Computed properties of MgHfAgZn (F-43m)

This crystal was built from MgHfPtZn (F-43m) by replacing Pt by Ag.

Method
Structure relaxed by r2SCAN in our DFT code. Relaxed separately: the hybrid HSE06 (our DFT code).

Computing times, on virtual CPUs of a shared AMD EPYC server
Method | k-points | One run
r2SCAN (our DFT code) | 10×10×10 | 34 s on 1 CPU
revTPSS (VASP) | 10×10×10 | not given
HSE06 (our DFT code) | 8×8×8 | 40 s on 4 CPUs
One run is the wall time to compute the 4-atom cell from scratch, at fixed geometry with those k-points, plus any analysis of its bands, orbitals and charges, which differs between methods.

The plasma energy is the unscreened one, from the bands' slopes on the Fermi surface, which was sampled on a fine grid of its own, and not on the k-mesh. It is not the plasmon's energy, which is shifted by transitions between bands. Among metals that have been measured, Drude fits to optical data mostly come within 10% of such values for simple and noble metals. They are up to about 40% lower for transition metals and their compounds, and lower still for strongly correlated ones. Spin-orbit coupling can matter with Hf: in tests on metals with 5d elements, it lowered the plasma energy by 5% typically and 17% at most. The resistivity is only the part that phonons cause in a perfect, ordered crystal, by the Boltzmann equation with harmonic phonons and no thermal expansion. ABINIT's is scaled to our DFT code's PBEsol plasma energy. In tests, half of 74 compounds measured 1.1 to 2 times r2SCAN's value, or 1.2 to 2.1 times PBEsol's, in part from their defects. A quarter measured more, carbides often several times as much, and a few about a third less than was computed. Spin-orbit coupling is left out, and can matter with Hf: in tests with Ta, W, Re, Ir and Pt, leaving it out put the resistivity 4 to 36% low. HSE06 tends to make a metal's bands too wide and its moments too large, so a GGA is often nearer to measurement.

Properties
Property | r2SCAN | HSE06
Formation energy (eV/atom) | −0.112 | −0.088
Volume per atom (Å³) | 17.89 | 18.21
Resistivity from phonons at 300 K (mean over directions), in μΩ cm | 14.4 | n/a
Drude plasma energy (mean over directions), in eV | 5.31 | n/a

It has no band gap in r2SCAN. It has none in HSE06 either.

Stability
At 0 K, r2SCAN finds no imaginary vibration in a supercell of 256 atoms.

Structure
data_MgHfAgZn
_symmetry_space_group_name_H-M 'F-43m'
_symmetry_Int_Tables_number 216
_cell_length_a 6.59
_cell_length_b 6.59
_cell_length_c 6.59
_cell_angle_alpha 90
_cell_angle_beta 90
_cell_angle_gamma 90
loop_
_atom_site_label
_atom_site_fract_x
_atom_site_fract_y
_atom_site_fract_z
Mg1 0 0 0
Zn1 0.25 0.25 0.75
Hf1 0 0 0.5
Ag1 0.25 0.25 0.25